Relaxed structures: NaAl23N24

A second Na atom was put on Al sites at different distances from the first, in Na-doped AlN. All runs used one cell of 48 atoms, in which the atoms and the lattice relaxed.

NaAl23N24 (R3), spin-polarized, relaxed in r2SCAN:
{"group": "R3", "cell": {"a": 10.838, "c": 15.007}, "sites": [["Al", "3a", 0, 0, 0], ["Al", "3a", 0, 0, 0.6645], ["Al", "9b", 0.0003, 0.6669, 0.1663], ["Al", "9b", 0.0004, 0.1692, 0.5006], ["Al", "9b", 0.0005, 0.1716, 0.1644], ["Al", "9b", 0.0006, 0.5008, 0.3331], ["Al", "9b", 0.0035, 0.5021, 0.6652], ["Al", "9b", 0.1659, 0.0007, 0.8326], ["Al", "9b", 0.1688, 0.3377, 0.3334], ["N", "3a", 0, 0, 0.1862], ["N", "3a", 0, 0, 0.5362], ["N", "3a", 0, 0, 0.8729], ["N", "9b", 0.0004, 0.6669, 0.0392], ["N", "9b", 0.0004, 0.5011, 0.8737], ["N", "9b", 0.0008, 0.5002, 0.5383], ["N", "9b", 0.0022, 0.1648, 0.7054], ["N", "9b", 0.141, 0.474, 0.0445], ["N", "9b", 0.1664, 0.8318, 0.54], ["N", "9b", 0.1667, 0.0018, 0.038], ["Na", "3a", 0, 0, 0.3356]]}

NaAl23N24 (R3), spin-polarized, relaxed in PBEsol:
{"group": "R3", "cell": {"a": 10.861, "c": 15.024}, "sites": [["Al", "3a", 0, 0, 0.4978], ["Al", "3a", 0, 0, 0.8342], ["Al", "9b", 0.0001, 0.6664, 0.6664], ["Al", "9b", 0.0003, 0.1693, 0.3342], ["Al", "9b", 0.0006, 0.1702, 0.9979], ["Al", "9b", 0.0007, 0.5007, 0.1666], ["Al", "9b", 0.0035, 0.5024, 0.4983], ["Al", "9b", 0.1659, 0.0006, 0.6662], ["Al", "9b", 0.1687, 0.8309, 0.1667], ["N", "3a", 0, 0, 0.0195], ["N", "3a", 0, 0, 0.3694], ["N", "3a", 0, 0, 0.7065], ["N", "9b", 0.0003, 0.6669, 0.8725], ["N", "9b", 0.0005, 0.5012, 0.7069], ["N", "9b", 0.0007, 0.5001, 0.3713], ["N", "9b", 0.0021, 0.1646, 0.5388], ["N", "9b", 0.1407, 0.4736, 0.8779], ["N", "9b", 0.1663, 0.8317, 0.3733], ["N", "9b", 0.1673, 0.0017, 0.871], ["Na", "3a", 0, 0, 0.1687]]}

NaAl11N12 (P1), close pair, spin-polarized, relaxed in r2SCAN:
48
Lattice="3.1446 -5.4776 -5.0309 -6.3121 -0.0206 -5.023 3.1544 5.4534 -4.9985" pbc="T T T"
Al -0.038 -1.821 -12.54
Al -1.582 0.852 -12.507
Al 1.568 0.873 -12.537
N -0.019 -1.805 -10.642
N -1.607 0.844 -10.569
N 1.582 0.878 -10.635
Al -0.08 -3.592 -10.015
Al -1.592 -0.973 -10.009
Al 1.568 -0.937 -10.037
Al 4.725 -0.922 -10.033
Al -0.011 1.725 -10.011
Al 3.171 1.754 -10.006
Al -1.646 4.549 -9.989
N -1.587 -1.237 -8.155
N -3.398 1.938 -8.182
N 0.243 1.971 -8.208
N -3.185 -3.739 -8.147
N -0.012 -3.701 -8.126
N 1.577 -0.912 -8.133
N 4.707 -0.902 -8.118
N 3.202 1.797 -8.09
N -1.575 4.531 -8.095
Al -3.205 -1.919 -7.625
Al 1.573 -4.513 -7.523
Al 0.035 -1.886 -7.539
Al 3.15 -1.815 -7.52
Na -1.566 0.868 -7.543
Al 1.605 0.916 -7.533
Al -0.005 3.632 -7.47
Al 3.198 3.603 -7.501
N -3.491 -2.023 -5.752
N 0.245 -1.992 -5.688
N 1.591 -4.581 -5.613
N 3.166 -1.84 -5.609
N -4.737 0.893 -5.6
N 1.572 0.902 -5.621
N 3.144 3.633 -5.591
N 0.017 3.664 -5.571
N -1.577 1.17 -5.345
Na -1.63 -1.011 -5.102
Al 3.137 -3.658 -5.03
Al 1.6 -0.913 -5.035
Al 3.134 1.813 -5.007
Al 0.073 1.876 -4.956
N 1.567 -0.906 -3.128
N -0.003 1.844 -3.054
N -1.548 -0.881 -2.806
Al 1.548 0.899 -2.489

NaAl11N12 (R3), far pair, spin-polarized, relaxed in r2SCAN:
{"group": "R3", "cell": {"a": 10.886, "c": 15.162}, "sites": [["Al", "3a", 0, 0, 0.831], ["Al", "9b", 0.0001, 0.1724, 0.9972], ["Al", "9b", 0.0001, 0.6661, 0.9999], ["Al", "9b", 0.0018, 0.1706, 0.332], ["Al", "9b", 0.0065, 0.5032, 0.4989], ["Al", "9b", 0.1641, 0.8282, 0.1638], ["Al", "9b", 0.165, 0.4967, 0.3345], ["Al", "9b", 0.1684, 0.3376, 0.5006], ["N", "3a", 0, 0, 0.0207], ["N", "3a", 0, 0, 0.3465], ["N", "3a", 0, 0, 0.703], ["N", "9b", 0, 0.5018, 0.0426], ["N", "9b", 0.0002, 0.5011, 0.7058], ["N", "9b", 0.0005, 0.6678, 0.8733], ["N", "9b", 0.0013, 0.1983, 0.2101], ["N", "9b", 0.1425, 0.4752, 0.2123], ["N", "9b", 0.1615, 0.0003, 0.8715], ["N", "9b", 0.1663, 0.8325, 0.7068], ["Na", "3a", 0, 0, 0.1743], ["Na", "3a", 0, 0, 0.4968]]}

NaAl11N12 (R3), far pair, spin-polarized, relaxed in PBEsol:
{"group": "R3", "cell": {"a": 10.9, "c": 15.193}, "sites": [["Al", "3a", 0, 0, 0.9985], ["Al", "9b", 0.0001, 0.1679, 0.1645], ["Al", "9b", 0.0004, 0.667, 0.4997], ["Al", "9b", 0.0015, 0.1724, 0.4989], ["Al", "9b", 0.0068, 0.503, 0.665], ["Al", "9b", 0.1624, 0.827, 0.3296], ["Al", "9b", 0.1645, 0.4964, 0.5017], ["Al", "9b", 0.1687, 0.3385, 0.6674], ["N", "3a", 0, 0, 0.191], ["N", "3a", 0, 0, 0.5117], ["N", "3a", 0, 0, 0.8693], ["N", "9b", 0.0002, 0.5023, 0.2094], ["N", "9b", 0.0005, 0.5014, 0.8721], ["N", "9b", 0.0007, 0.6683, 0.0399], ["N", "9b", 0.0023, 0.2011, 0.3774], ["N", "9b", 0.1421, 0.4737, 0.3789], ["N", "9b", 0.162, 0.0002, 0.0377], ["N", "9b", 0.1665, 0.8324, 0.873], ["Na", "3a", 0, 0, 0.3407], ["Na", "3a", 0, 0, 0.6632]]}
